Relaxed structures: BiAs

In BiAs, every Bi atom was replaced by Sn, Sb or Pb. Each began in the structure of BiAs, and the atoms and the lattice relaxed within its symmetry.

SnAs (R3m), held on the lattice of BiAs, relaxed in PBEsol (VASP):
{"group": "R3m", "cell": {"a": 4.183, "c": 10.772}, "sites": [["As", "3a", 0, 0, 0.7649], ["Sn", "3a", 0, 0, 0.2351]]}
